Relaxed structures: WIrO6

One point defect at a time was put into WIrO6: O vacancy (next to 2 Ir); W vacancy; Ir vacancy. The perfect cell has 32 atoms. Its lattice was held, and the atoms relaxed.

WIrO6 (P4/mmm), relaxed in PBE (VASP):
{"group": "P4/mmm", "cell": {"a": 5.387, "c": 3.802}, "sites": [["Ir", "1d", 0.5, 0.5, 0.5], ["O", "1a", 0, 0, 0], ["O", "1c", 0.5, 0.5, 0], ["O", "4k", 0.2495, 0.2495, 0.5], ["W", "1b", 0, 0, 0.5]]}

A neutral O vacancy (next to 2 Ir) in WIrO6 (P4/mmm), 32-atom cell, relaxed in PBE (VASP):
{"group": "I4/mmm", "cell": {"a": 7.618, "c": 15.209}, "sites": [["Ir", "4e", 0, 0, 0.1333], ["Ir", "4e", 0, 0, 0.3769], ["O", "2b", 0, 0, 0.5], ["O", "4c", 0, 0.5, 0], ["O", "4d", 0, 0.5, 0.25], ["O", "4e", 0, 0, 0.255], ["O", "16n", 0, 0.2469, 0.1211], ["O", "16n", 0, 0.2529, 0.3761], ["W", "8g", 0, 0.5, 0.1241]]}

A neutral W vacancy in WIrO6 (P4/mmm), 32-atom cell, relaxed in PBE (VASP):
{"group": "I4/mmm", "cell": {"a": 7.618, "c": 15.209}, "sites": [["Ir", "4c", 0, 0.5, 0], ["Ir", "4d", 0, 0.5, 0.25], ["O", "4e", 0, 0, 0.1238], ["O", "4e", 0, 0, 0.3735], ["O", "8g", 0, 0.5, 0.1271], ["O", "8i", 0, 0.2673, 0], ["O", "8j", 0, 0.2482, 0.5], ["O", "16n", 0, 0.2526, 0.2487], ["W", "2b", 0, 0, 0.5], ["W", "4e", 0, 0, 0.2391]]}

A neutral Ir vacancy in WIrO6 (P4/mmm), 32-atom cell, relaxed in PBE (VASP):
{"group": "I4/mmm", "cell": {"a": 7.618, "c": 15.209}, "sites": [["Ir", "2a", 0, 0, 0], ["Ir", "4e", 0, 0, 0.2526], ["O", "4e", 0, 0, 0.1248], ["O", "4e", 0, 0, 0.3683], ["O", "8g", 0, 0.5, 0.1273], ["O", "8i", 0, 0.2466, 0], ["O", "8j", 0, 0.2576, 0.5], ["O", "16n", 0, 0.2486, 0.2485], ["W", "4c", 0, 0.5, 0], ["W", "4d", 0, 0.5, 0.25]]}
